Monoclinic Rb2K2Mn3O6 from first principles

The starting structure is that of K4Ni3O6 (C2/m), with Ni replaced by Mn, and the K on one of its sites replaced by Rb.

Method
VASP relaxed the atoms and the lattice in PBE+U, with PBE PAW potentials (O, K_sv, Mn_pv, Rb_sv), a 520 eV cutoff, Gaussian smearing of 0.05 eV, U = 3.9 eV on Mn d and 4×4×3 k-points along the computed cell's own vectors. r2SCAN was run once at that geometry, with no U, from the same starting spins. The spins are collinear and spin–orbit coupling is left out, so no moment has an orbital part. An atom's moment is the part within a sphere round it, so the atoms' moments needn't add up to the cell's. In a test, such moments on V to Ni lay typically 0.2 to 0.4 μB from measured ordered moments. In a test, a search of spin orders like the one below ended with antiparallel spins for three in four known antiferromagnets, and with parallel ones for seven in eight ferromagnets.

Computing times, on virtual CPUs of a shared Intel Xeon server
Method | k-points | Work | Runs | Total CPU time
PBE+U (VASP) | 4×4×3 | 1 cell of 13 atoms, relaxed | 8 | 10 h
r2SCAN (VASP) | 4×4×3 | 1 cell of 13 atoms, fixed geometry | 1 | 29 min
A total includes any relaxation, mostly from another method's geometry, and further runs for band edges, spin states, other properties or references, whose cells and meshes can differ.

In a metal, r2SCAN tends to overstate moments. The PBE+U formation energy is against the pure elements, each relaxed by the same method but with no U on Mn. It includes the fitted corrections of Wang et al. (2021) that the Materials Project uses: −0.687 eV for each O and −1.668 eV for each Mn. In a test on known compounds, such values lay typically 0.05 eV per atom from measured enthalpies, and over 0.18 in one case of ten. It doesn't show whether the crystal is stable against other compounds.

Structure
The crystal is monoclinic, C2/m (No. 12), with a = 10.045 Å, b = 6.395 Å, c = 8.217 Å, β = 90.4°. These and the sites are of the conventional cell, and the computed one has 13 atoms.

Element | Site | Position | Spin moment in PBE+U (μB) | Spin moment in r2SCAN (μB)
O | 8j | 0.0596, 0.2007, 0.1600 | −0.02 | 0.03
O | 4h | 0, 0.2013, 1/2 | −0.02 | 0.03
K | 4i | 0.3521, 0, 0.6347 | 0.00 | 0.00
Mn | 2a | 0, 0, 0 | 3.55 | 3.36
Mn | 4i | 0.0280, 0, 0.3306 | 3.70 | 3.52
Rb | 4i | 0.3462, 0, 0.1032 | 0.00 | 0.00

Results
Property | Method and value
Net spin moment of the 13-atom cell | PBE+U gives 11.00 μB, r2SCAN gives 11.00 μB
Formation energy | PBE+U gives −1.791 eV/atom
Volume | PBE+U gives 20.30 Å³ per atom

In PBE+U the state given has parallel spins, and no gap or one of under 0.1 eV. Its spins started with sizes of 5 μB on Mn. The crystal was first relaxed from a start with parallel spins, and two other patterns of signs were then tried at that geometry. The first state is the one given. The nearest other had antiparallel spins that cancel, and lay 65 meV per atom of Mn above it. An order that wasn't tried may lie lower. The relaxation kept the symmetry of the atoms and their starting spins. Any distortions of under 0.02 Å were then averaged out.